Hf2LiNi3Al2 (P3m1)

Hf2LiNi3Al2 was modelled from Hf2PdNi3Al2 (P3m1) by replacing Pd by Li.

The geometry is from r2SCAN (VASP, 520 eV cutoff) under symmetry constraints. Single-point runs followed with optPBE-vdW (VASP). Values from PBEsol (VASP) and the machine-learned potential MACE-MPA-0 follow a separate relaxation.

Computing times, on virtual CPUs of a shared Intel Xeon server
Method | k-points | One run
r2SCAN (VASP) | 11×11×5 | not given
r2SCAN (GPAW) | 11×11×5 | 2.8 min on 8 CPUs
PBEsol (VASP) | 11×11×5 | not given
optPBE-vdW (VASP) | 11×11×5 | not given
MACE-MPA-0 | n/a | under 1 s on 1 CPU
One run is the wall time to compute the 8-atom cell from scratch, at fixed geometry with those k-points, plus any analysis of its bands, orbitals and charges, which differs between methods.

The properties listed below are for a state with no moment on Ni. optPBE-vdW is a nonlocal van der Waals functional whose exchange was fitted to molecular dimers. The density of states is a broadened average over interpolated bands, and can be 20% or more from the value at the Fermi level itself.

The crystal is trigonal (P3m1). Its primitive cell in POSCAR format:
Hf2LiNi3Al2
1.0
2.057 3.5629 0
2.057 -3.5629 0
0 0 -7.9293
Al Ni Li Hf
2 3 1 2
Direct
0.6667 0.3333 0.2373
0.6667 0.3333 0.716
0 0 0.3268
0 0 0.663
0.3333 0.6667 0.1538
0.3333 0.6667 0.8268
0 0 0.0034
0.3333 0.6667 0.484

At 0 K, MACE-MPA-0 finds no imaginary vibration in a supercell of 32 atoms.

Formation energy (eV/atom): r2SCAN gives −0.472, PBEsol gives −0.466, MACE-MPA-0 gives −0.464
Volume per atom (Å³): r2SCAN gives 14.53, PBEsol gives 14.35, MACE-MPA-0 gives 14.71
Bulk modulus (GPa): MACE-MPA-0 gives 123
Density of states at E_F (states/eV per atom): r2SCAN gives 0.55, PBEsol gives 0.62, optPBE-vdW gives 0.63

It has no band gap in r2SCAN, and the states at the Fermi level are mainly Ni d and Hf d.